Magnetic moments of Tb3NiAlS7 (P63)

The starting structure is that of La3CrAlS7 (P63), with La replaced by Tb, and Cr replaced by Ni.

Method
VASP relaxed the atoms and the lattice in PBE, with PBE PAW potentials (Al, S, Ni_pv, Tb_3), a 520 eV cutoff, Gaussian smearing of 0.05 eV and 3×3×4 k-points along the computed cell's own vectors. The spins are collinear and spin–orbit coupling is left out, so no moment has an orbital part. An atom's moment is the part within a sphere round it, so the atoms' moments needn't add up to the cell's. In a test, such moments on V to Ni lay typically 0.2 to 0.4 μB from measured ordered moments. In a test, a search of spin orders like the one below ended with antiparallel spins for three in four known antiferromagnets, and with parallel ones for seven in eight ferromagnets.

Computing times, on virtual CPUs of a shared Intel Xeon server
Method | k-points | Work | Runs | Total CPU time
PBE (VASP) | 3×3×4 | 1 cell of 24 atoms, relaxed | 6 | 2.2 h
A total includes any relaxation, mostly from another method's geometry, and further runs for band edges, spin states, other properties or references, whose cells and meshes can differ.

The 4f electrons of Tb are frozen in the core, as in Tb³⁺, so no computed moment includes theirs. By Hund's rules the free ion has 9 μB, from spin and orbit together, and a crystal's field can lower that. The PBE formation energy is against the pure elements, each relaxed by the same method. It includes the fitted corrections of Wang et al. (2021) that the Materials Project uses: −0.503 eV for each S. In a test on known compounds, such values lay typically 0.05 eV per atom from measured enthalpies, and over 0.18 in one case of ten. It doesn't show whether the crystal is stable against other compounds.

Structure
The crystal is hexagonal (P63). Its 24-atom cell in fractional coordinates:
a, b, c = 9.581, 9.581, 6.173 Å; α, β, γ = 90°, 90°, 120°
Al 0.6667 0.3333 0.1512
Al 0.3333 0.6667 0.6512
S 0.6667 0.3333 0.5141
S 0.3333 0.6667 0.0141
S 0.5215 0.0888 0.9985
S 0.4785 0.9112 0.4985
S 0.9112 0.4328 0.9985
S 0.5672 0.4785 0.9985
S 0.4328 0.5215 0.4985
S 0.0888 0.5672 0.4985
S 0.2303 0.1306 0.3201
S 0.7697 0.8694 0.8201
S 0.8694 0.0996 0.3201
S 0.9004 0.7697 0.3201
S 0.0996 0.2303 0.8201
S 0.1306 0.9004 0.8201
Ni 0 0 0.5617
Ni 0 0 0.0617
Tb 0.3756 0.2194 0.7271
Tb 0.6244 0.7806 0.2271
Tb 0.7806 0.1563 0.7271
Tb 0.8437 0.6244 0.7271
Tb 0.1563 0.3756 0.2271
Tb 0.2194 0.8437 0.2271

Spin moments in μB, without the 4f electrons of Tb, in the same order of atoms:
PBE: 0.00 0.00 0.00 0.00 0.01 −0.01 0.01 0.01 −0.01 −0.01 0.03 −0.03 0.03 0.03 −0.03 −0.03 1.12 −1.12 −0.02 0.02 −0.02 −0.02 0.02 0.02

Results
Property | Method and value
Net spin moment of the 24-atom cell, without the 4f electrons of Tb | PBE gives 0.00 μB
Formation energy | PBE gives −1.856 eV/atom
Volume | PBE gives 20.45 Å³ per atom

In PBE the state given has antiparallel spins that cancel, and a gap at the computed k-points. Its spins started with sizes of 3 μB on Ni. The crystal was first relaxed from a start with parallel spins, and one other pattern of signs was then tried at that geometry. That lay 49 meV per atom of Ni below the first state, so it was relaxed in its turn and is the one given. The first had parallel spins, with a net moment of 4.00 μB for this cell. An order that wasn't tried may lie lower. The relaxation kept the symmetry of the atoms and their starting spins. Any distortions of under 0.02 Å were then averaged out.